Relaxed structures: Ir3Cu4Al3

In Ir3Cu4Al3, one Cu atom in 12 (next to 4 Al, 4 Cu and 3 Ir) was replaced by Zn or Ag. All runs used one cell of 30 atoms, in which the atoms and the lattice relaxed.

Ir3Cu4Al3 (P-1), relaxed in PBEsol (our DFT code):
{"group": "P-1", "cell": {"a": 2.825, "b": 5.847, "c": 8.525, "alpha": 73.12, "beta": 89.86, "gamma": 89.89}, "sites": [["Al", "1f", 0.5, 0, 0.5], ["Al", "2i", 0.4993, 0.3659, 0.8609], ["Cu", "2i", 0.0005, 0.834, 0.3141], ["Cu", "2i", 0.4991, 0.1984, 0.1797], ["Ir", "1a", 0, 0, 0], ["Ir", "2i", 0.0014, 0.6234, 0.6207]]}

Ir3Cu4Al3 (P-1), relaxed in r2SCAN (our DFT code):
{"group": "P-1", "cell": {"a": 2.865, "b": 5.824, "c": 8.616, "alpha": 72.45, "beta": 89.91, "gamma": 89.86}, "sites": [["Al", "1f", 0.5, 0, 0.5], ["Al", "2i", 0.4985, 0.3617, 0.8564], ["Cu", "2i", 0.0015, 0.8322, 0.3181], ["Cu", "2i", 0.4993, 0.1977, 0.1761], ["Ir", "1a", 0, 0, 0], ["Ir", "2i", 0.001, 0.6305, 0.6275]]}

Ir3Cu4Al3 (P-1), relaxed in MS0 (VASP):
{"group": "P-1", "cell": {"a": 2.82, "b": 5.826, "c": 8.459, "alpha": 73.59, "beta": 89.93, "gamma": 89.96}, "sites": [["Al", "1f", 0.5, 0, 0.5], ["Al", "2i", 0.4999, 0.6343, 0.1391], ["Cu", "2i", 0.0019, 0.1674, 0.6856], ["Cu", "2i", 0.4992, 0.1977, 0.1807], ["Ir", "1a", 0, 0, 0], ["Ir", "2i", 0.0006, 0.6234, 0.6205]]}

Ir3Cu4Al3 (P-1), relaxed in OFR2 (VASP):
{"group": "P-1", "cell": {"a": 2.849, "b": 5.824, "c": 8.548, "alpha": 72.85, "beta": 89.89, "gamma": 89.92}, "sites": [["Al", "1f", 0.5, 0, 0.5], ["Al", "2i", 0.4995, 0.3637, 0.8586], ["Cu", "2i", 0.0006, 0.8338, 0.3159], ["Cu", "2i", 0.4997, 0.1985, 0.1779], ["Ir", "1a", 0, 0, 0], ["Ir", "2i", 0.0011, 0.6266, 0.6241]]}

Ir3Cu4Al3 (P-1), relaxed in HSE06 (our DFT code):
{"group": "P-1", "cell": {"a": 2.887, "b": 5.899, "c": 8.771, "alpha": 108.16, "beta": 90.01, "gamma": 90.05}, "sites": [["Al", "1h", 0.5, 0.5, 0.5], ["Al", "2i", 0.4997, 0.7916, 0.1476], ["Cu", "2i", 0.0004, 0.8612, 0.6675], ["Cu", "2i", 0.4997, 0.643, 0.8308], ["Ir", "1a", 0, 0, 0], ["Ir", "2i", 0.0009, 0.7024, 0.3532]]}

Zn substituting for Cu (next to 4 Al, 4 Cu and 3 Ir) in Ir3Cu4Al3 (P-1), 1 in 12, relaxed in PBEsol (our DFT code):
30
Lattice="-5.8322 2.8168 -0.9021 5.8329 5.6372 0.9087 -1.3233 -2.8248 -8.4574" pbc="T T T"
Ir -1.334 0.019 -8.44
Al -3.32 1.412 -7.666
Cu -5.801 1.473 -7.678
Cu 0.07 4.148 -6.768
Cu 0.079 1.395 -6.723
Al 2.571 1.4 -6.691
Al 2.574 4.221 -6.683
Cu -1.892 2.752 -5.988
Cu -1.984 0.067 -5.914
Ir -4.437 2.798 -5.788
Cu 3.995 2.8 -5.057
Ir 1.259 5.632 -4.997
Ir 1.421 2.822 -4.86
Al -0.694 -1.385 -4.274
Al -0.718 4.176 -4.26
Al -0.641 1.43 -4.231
Ir -2.749 2.796 -3.593
Ir -2.619 0.003 -3.415
Ir 3.109 2.837 -2.67
Cu 0.512 0.015 -2.506
Cu 0.558 2.852 -2.483
Zn 0.665 5.583 -2.537
Al -3.895 4.229 -1.774
Al -3.845 1.441 -1.695
Cu -1.381 1.473 -1.67
Cu -1.411 4.22 -1.726
Ir -5.825 2.816 -0.904
Cu 4.487 4.174 -0.784
Al 2.036 4.189 -0.735
Ir 0.032 5.612 -0.03

Zn substituting for Cu (next to 4 Al, 4 Cu and 3 Ir) in Ir3Cu4Al3 (P-1), 1 in 12, relaxed in r2SCAN (our DFT code):
30
Lattice="-5.8143 2.8543 -0.9581 5.8155 5.7102 0.9547 -1.3836 -2.8516 -8.5332" pbc="T T T"
Ir -1.396 0.042 -8.516
Cu -5.859 1.53 -7.816
Al -3.353 1.443 -7.729
Cu 0.013 4.178 -6.868
Cu 0.022 1.423 -6.794
Al 2.537 1.424 -6.692
Al 2.552 4.285 -6.674
Cu -1.943 2.787 -6.037
Cu -1.855 5.685 -6.002
Cu -2.067 0.104 -5.927
Ir -4.506 2.844 -5.919
Ir 1.139 5.708 -5.127
Ir 1.354 2.871 -4.934
Al -0.727 -1.393 -4.313
Al -0.668 1.469 -4.275
Al -0.752 4.215 -4.302
Ir -2.747 2.831 -3.609
Ir -2.564 0.011 -3.374
Ir 3.122 2.873 -2.619
Zn 0.7 5.632 -2.617
Cu 0.469 0.034 -2.545
Cu 0.554 2.893 -2.521
Al -3.919 4.286 -1.856
Al -3.883 1.465 -1.785
Cu -1.389 1.527 -1.654
Cu -1.411 4.273 -1.744
Ir -5.809 2.855 -0.959
Al 2.012 4.238 -0.754
Cu 4.484 4.202 -0.731
Ir 0.033 5.673 -0.047

Ag substituting for Cu (next to 4 Al, 4 Cu and 3 Ir) in Ir3Cu4Al3 (P-1), 1 in 12, relaxed in PBEsol (our DFT code):
30
Lattice="-5.8175 2.8113 -0.9658 5.8305 5.6501 0.9684 -1.3922 -2.8251 -8.6129" pbc="T T T"
Ir -1.401 0.067 -8.603
Ir -1.373 2.749 -8.602
Ir -1.363 5.63 -8.593
Al -3.405 1.43 -7.851
Al -3.238 -1.414 -7.701
Cu 0.042 4.028 -6.977
Cu -0.093 -1.226 -6.946
Cu 0.036 1.349 -6.817
Al 2.534 1.409 -6.712
Cu -1.902 2.735 -6.092
Cu -1.811 5.576 -6.058
Cu -2.21 0.173 -5.912
Ir -4.431 2.755 -5.892
Ir 1.065 5.63 -5.36
Ir 1.389 2.863 -4.949
Al -0.731 -1.365 -4.415
Al -0.61 1.448 -4.32
Al -0.759 4.144 -4.316
Ir -2.812 2.755 -3.713
Ir -2.408 0.02 -3.305
Ir 3.143 2.861 -2.65
Ag 0.737 5.611 -2.703
Cu 0.385 -0.008 -2.541
Cu 0.58 2.878 -2.534
Al -3.94 4.219 -1.913
Al -3.887 1.426 -1.797
Cu -1.436 4.222 -1.772
Cu -1.379 1.589 -1.634
Al 2.023 4.207 -0.757
Cu 4.465 4.088 -0.642

Ag substituting for Cu (next to 4 Al, 4 Cu and 3 Ir) in Ir3Cu4Al3 (P-1), 1 in 12, relaxed in r2SCAN (our DFT code):
30
Lattice="-5.8083 2.8458 -1.0103 5.8184 5.7124 1.0101 -1.44 -2.854 -8.6919" pbc="T T T"
Ir -1.426 2.779 -8.682
Ir -1.412 5.703 -8.669
Al -3.413 1.442 -7.893
Al -3.243 -1.409 -7.746
Cu -0.017 4.094 -7.069
Cu -0.15 -1.235 -7.016
Cu -0.016 1.355 -6.895
Al 2.512 1.418 -6.734
Cu -1.932 2.773 -6.134
Cu -1.878 5.637 -6.087
Ir -4.483 2.799 -6.012
Cu -2.285 0.201 -5.919
Ir 0.985 5.697 -5.445
Ir 1.288 2.892 -5.081
Al -0.763 -1.358 -4.473
Al -0.645 1.46 -4.354
Al -0.78 4.179 -4.362
Ir -2.794 2.786 -3.716
Ir -2.401 0.018 -3.297
Ag 0.716 5.683 -2.76
Cu 0.379 -0.003 -2.575
Cu 0.609 2.896 -2.6
Ir 3.198 2.883 -2.568
Al -3.955 4.268 -1.975
Al -3.916 1.44 -1.866
Cu -1.424 4.247 -1.774
Cu -1.373 1.608 -1.642
Al 1.985 4.258 -0.796
Cu 4.453 4.148 -0.587
Ir 0.001 2.922 -0.001

Ag substituting for Cu (next to 4 Al, 4 Cu and 3 Ir) in Ir3Cu4Al3 (P-1), 1 in 12, relaxed in OFR2 (VASP):
30
Lattice="-5.8002 2.8364 -0.9752 5.8079 5.6895 0.977 -1.3975 -2.845 -8.6246" pbc="T T T"
Ir -1.404 0.065 -8.617
Ir -1.385 2.772 -8.613
Ir -1.374 5.677 -8.604
Al -3.385 1.439 -7.838
Al -3.226 -1.418 -7.702
Cu -0.098 -1.24 -6.959
Cu 0.02 4.077 -6.995
Cu 0.024 1.36 -6.838
Al 2.531 1.414 -6.707
Cu -1.907 2.754 -6.087
Cu -1.831 5.623 -6.051
Cu -2.202 0.173 -5.916
Ir -4.446 2.79 -5.932
Ir 1.043 5.673 -5.374
Ir 1.346 2.878 -5.001
Al -0.737 -1.365 -4.428
Al -0.621 1.457 -4.319
Al -0.76 4.168 -4.329
Ir -2.787 2.782 -3.688
Ir -2.407 0.019 -3.302
Ag 0.706 5.661 -2.714
Cu 0.39 -0.013 -2.553
Cu 0.591 2.9 -2.559
Ir 3.168 2.872 -2.606
Al -3.941 4.256 -1.931
Al -3.888 1.439 -1.816
Cu -1.433 4.239 -1.76
Cu -1.369 1.591 -1.636
Al 1.992 4.242 -0.783
Cu 4.44 4.134 -0.622
